Monoclinic TaW2Mo from first principles

The starting structure is that of Mo (Im-3m), with 1/2 of the Mo replaced by W and 1/4 of the Mo replaced by Ta in one ordered arrangement.

Structure relaxed by PBE in the program VASP. Relaxed separately: the machine-learned potential SevenNet-l3i5.

Computing times, on virtual CPUs of a shared server
Method | k-points | One run
PBE (VASP) | 8×8×13 | 91 s on 1 CPU
r2SCAN (VASP) | 8×8×13 | 3.1 min on 2 CPUs
SevenNet-l3i5 | n/a | under 1 s on 1 CPU
One run is the wall time to compute the 4-atom cell from scratch, at fixed geometry with those k-points, plus any analysis of its bands, orbitals and charges, which differs between methods.

The density of states is a broadened average over interpolated bands, and can be 20% or more from the value at the Fermi level itself. The Fermi velocity is from interpolated bands, which at times puts it 10 to 20% too low.

The crystal is monoclinic (C2/m). Its primitive cell in POSCAR format:
TaW2Mo
1.0
2.767 -4.542 -0.0043
2.767 4.542 -0.0043
-0.9264 0 2.6253
Mo Ta W
1 1 2
Direct
0.5 0.5 0.5
0 0 0.5
0.5 0 0
0 0.5 0

At 0 K, SevenNet-l3i5 finds no imaginary vibration in a supercell of 64 atoms.

Formation energy (eV/atom): PBE gives −0.079, SevenNet-l3i5 gives −0.112
Volume per atom (Å³): PBE gives 16.49, SevenNet-l3i5 gives 16.45
Bulk modulus (GPa): SevenNet-l3i5 gives 279
Density of states at E_F (states/eV per atom): PBE gives 0.38
Mean Fermi velocity (10⁵ m/s): PBE gives 7.4

It has no band gap in PBE, and the states at the Fermi level are mainly W d and Mo d.